Relaxed structures: NbSi2

Films of NbSi2 with (11-20) faces were cut to different thicknesses. Each has the bulk's composition, and bare surfaces. The in-plane lattice was held at the bulk's, and all atoms relaxed.

The (11-20) surface of NbSi2 (P6422), 4.0 Å film, relaxed in r2SCAN:
15
Lattice="6.5791 0 0 0 8.3062 0 0 0 15.487" pbc="T T F"
Si 6.551 0.648 6.556
Nb 4.453 2.083 6.65
Si 0.063 3.572 6.649
Si 4.323 4.734 6.649
Nb 6.512 6.223 6.65
Si 4.414 7.659 6.556
Nb 2.193 0 7.743
Si 2.193 2.585 7.743
Si 2.193 5.721 7.743
Nb 6.512 2.083 8.837
Si 4.323 3.572 8.838
Si 0.063 4.734 8.838
Nb 4.453 6.223 8.837
Si 4.414 0.648 8.931
Si 6.551 7.659 8.931

The (11-20) surface of NbSi2 (P6422), 4.0 Å film, relaxed in PBEsol:
15
Lattice="6.5687 0 0 0 8.2627 0 0 0 15.487" pbc="T T F"
Si 6.546 0.662 6.562
Si 0.046 3.542 6.648
Si 4.333 4.721 6.648
Si 4.402 7.601 6.562
Nb 4.43 2.066 6.651
Nb 6.518 6.197 6.651
Nb 2.19 0 7.743
Si 2.19 2.596 7.743
Si 2.19 5.667 7.743
Nb 6.518 2.066 8.836
Si 4.333 3.542 8.839
Si 0.046 4.721 8.839
Nb 4.43 6.197 8.836
Si 4.402 0.662 8.924
Si 6.546 7.601 8.924

The (11-20) surface of NbSi2 (P6422), 6.4 Å film, relaxed in r2SCAN:
24
Lattice="6.5791 0 0 0 8.3062 0 0 0 17.8722" pbc="T T F"
Si 6.548 0.658 6.554
Nb 4.45 2.083 6.644
Si 0.003 3.551 6.644
Si 4.383 4.756 6.644
Nb 6.515 6.223 6.644
Si 4.418 7.648 6.554
Si 2.186 2.775 7.724
Si 2.2 5.531 7.724
Nb 2.193 0 7.773
Nb 6.557 2.077 8.936
Si 4.395 3.497 8.871
Si 6.57 4.809 8.871
Nb 4.408 6.23 8.936
Si 4.395 0.656 9.001
Si 6.57 7.65 9.001
Si 2.186 1.378 10.148
Nb 2.193 4.153 10.099
Si 2.2 6.928 10.148
Si 0.003 0.603 11.228
Nb 4.45 2.07 11.228
Nb 6.515 6.236 11.228
Si 4.383 7.704 11.228
Si 6.548 3.495 11.319
Si 4.418 4.811 11.319

The (11-20) surface of NbSi2 (P6422), 6.4 Å film, relaxed in PBEsol:
24
Lattice="6.5687 0 0 0 8.2627 0 0 0 17.8722" pbc="T T F"
Si 6.547 0.673 6.569
Si 0.001 3.527 6.645
Si 4.379 4.736 6.645
Si 4.401 7.589 6.569
Nb 4.433 2.064 6.656
Nb 6.515 6.199 6.656
Si 2.179 2.757 7.726
Si 2.2 5.506 7.726
Nb 2.19 0 7.776
Nb 6.545 2.066 8.936
Si 4.385 3.47 8.881
Si 6.563 4.793 8.881
Nb 4.403 6.197 8.936
Si 4.385 0.662 8.991
Si 6.563 7.601 8.991
Si 2.179 1.374 10.146
Nb 2.19 4.131 10.096
Si 2.2 6.888 10.146
Si 0.001 0.605 11.227
Nb 4.433 2.068 11.216
Nb 6.515 6.195 11.216
Si 4.379 7.658 11.227
Si 6.547 3.458 11.303
Si 4.401 4.805 11.303

The (11-20) surface of NbSi2 (P6422), 8.7 Å film, relaxed in r2SCAN:
33
Lattice="6.5791 0 0 0 8.3062 0 0 0 20.2574" pbc="T T F"
Si 6.542 0.674 6.558
Si 6.573 3.541 6.647
Si 4.392 4.765 6.647
Si 4.423 7.633 6.558
Nb 4.437 2.077 6.66
Nb 6.528 6.229 6.66
Nb 2.193 0 7.729
Si 2.157 2.761 7.674
Si 2.229 5.545 7.674
Nb 6.562 2.072 8.939
Si 4.381 3.5 8.866
Si 0.006 4.806 8.866
Nb 4.403 6.234 8.939
Si 4.389 0.655 8.978
Si 6.576 7.651 8.978
Si 2.193 1.315 10.129
Nb 2.193 4.153 10.129
Si 2.193 6.992 10.129
Si 6.576 0.655 11.279
Nb 4.403 2.072 11.319
Nb 6.562 6.234 11.319
Si 4.389 7.651 11.279
Si 0.006 3.5 11.391
Si 4.381 4.806 11.391
Nb 2.193 0 12.528
Si 2.229 2.761 12.583
Si 2.157 5.545 12.583
Nb 6.528 2.077 13.598
Si 4.392 3.541 13.61
Si 6.573 4.765 13.61
Nb 4.437 6.229 13.598
Si 4.423 0.674 13.699
Si 6.542 7.633 13.699

The (11-20) surface of NbSi2 (P6422), 8.7 Å film, relaxed in PBEsol:
33
Lattice="6.5687 0 0 0 8.2627 0 0 0 20.2574" pbc="T T F"
Si 6.541 0.686 6.577
Si 4.407 7.577 6.577
Nb 4.423 2.059 6.675
Si 6.56 3.52 6.658
Si 4.388 4.742 6.658
Nb 6.525 6.203 6.675
Nb 2.19 0 7.738
Si 2.155 2.745 7.686
Si 2.224 5.518 7.686
Nb 6.553 2.063 8.947
Si 4.372 3.472 8.882
Si 0.007 4.79 8.882
Nb 4.395 6.2 8.947
Si 4.381 0.657 8.978
Si 6.567 7.606 8.978
Si 2.19 1.316 10.129
Nb 2.19 4.131 10.129
Si 2.19 6.946 10.129
Si 6.567 0.657 11.28
Nb 4.395 2.063 11.31
Nb 6.553 6.2 11.31
Si 4.381 7.606 11.28
Si 0.007 3.472 11.375
Si 4.372 4.79 11.375
Nb 2.19 0 12.519
Si 2.224 2.745 12.571
Si 2.155 5.518 12.571
Nb 6.525 2.059 13.583
Si 4.388 3.52 13.599
Si 6.56 4.742 13.599
Nb 4.423 6.203 13.583
Si 4.407 0.686 13.68
Si 6.541 7.577 13.68
